Computed properties of TaMn2S6 (C2/m)

The starting structure is a calculated one from the Alexandria database (agm005757229).

How was it computed?
Structure relaxed by r2SCAN+rVV10 in our DFT code. Also run on that structure: the hybrid HSE06 (our DFT code). Relaxed separately: rVV10 (our DFT code).

Computing times, on virtual CPUs of a shared AMD EPYC server
Method | k-points | One run
r2SCAN+rVV10 (our DFT code) | 9×9×4 | 1.9 min on 4 CPUs
r2SCAN+rVV10 (VASP) | 9×9×4 | not given
rVV10 (our DFT code) | 9×9×4 | 1.8 min on 2 CPUs
v2-sregTM (VASP) | 9×9×4 | not given
r2SCAN (our DFT code) | 9×9×4 | 1.7 min on 2 CPUs
HSE06 (our DFT code) | 9×9×4 | 2.4 min on 12 CPUs
PBEsol+DMFT (w2dynamics) | 10×10×4 | not given
One run is the wall time to compute the 9-atom cell from scratch, at fixed geometry with those k-points, plus any analysis of its bands, orbitals and charges, which differs between methods. DMFT's k-points and times are for primitive cells, which can have fewer atoms, and one run covers its bands and all the iterations of its loop.

r2SCAN+rVV10 tends to overstate a metal's moments. The formation energy's elemental references include antiferromagnetic fcc Mn and the S8 molecule. HSE06 tends to make a metal's bands too wide and its moments too large, so a GGA is often nearer to measurement. The density of states is a broadened average over interpolated bands, and can be 20% or more from the value at the Fermi level itself. Bulk TaMn2S6 was computed with parallel spins. At its relaxed geometry under rVV10, the lower of two antiparallel starts ends within 15 meV per magnetic atom, so the true order is left open. A review of the runs doubts the spin moment per atom, as the k-mesh, or the interpolation on it, may be too coarse.

Where are the atoms?
Monoclinic, C2/m (No. 12), with a = 12.949 Å, b = 3.369 Å, c = 8.115 Å, β = 107.9°
S 4i (0.1483, 0, 0.521), 4i (0.1955, 0, 0.146), 4i (0.4760, 0, 0.205)
Mn 4i (0.3324, 0, 0.667)
Ta 2a (0, 0, 0)

What is known of its stability?
At 0 K, rVV10 finds no imaginary vibration at the zone centre.

What does the calculation predict?
Property | r2SCAN+rVV10 | HSE06 | rVV10
Formation energy (eV/atom) | −0.999 | n/a | −0.856
Spin moment per atom (μB) | 0.65 | 0.75 | 0.58
Volume per atom (Å³) | 18.71 | n/a | 18.78
Bulk modulus (GPa) | n/a | n/a | 43
Density of states at E_F (states/eV per atom) | 0.50 | 0.20 | 0.43
Shear modulus (GPa) | n/a | n/a | 26

It has no band gap in r2SCAN+rVV10, and the states at the Fermi level are mainly Mn d, S p and Ta d. It has none in HSE06 either. Dynamical mean-field theory (PBEsol+DMFT in w2dynamics; U = 6 eV and J = 0.76 eV on Mn d; a static U of 3 eV on S p) describes the paramagnet at 600 K. Such results depend on U and J, and some true Mott insulators stay metals. The paramagnet is a metal whose carriers scatter strongly off the large moments of Mn, so no mass enhancement is given. It has unscreened d moments of up to 2.8 μB.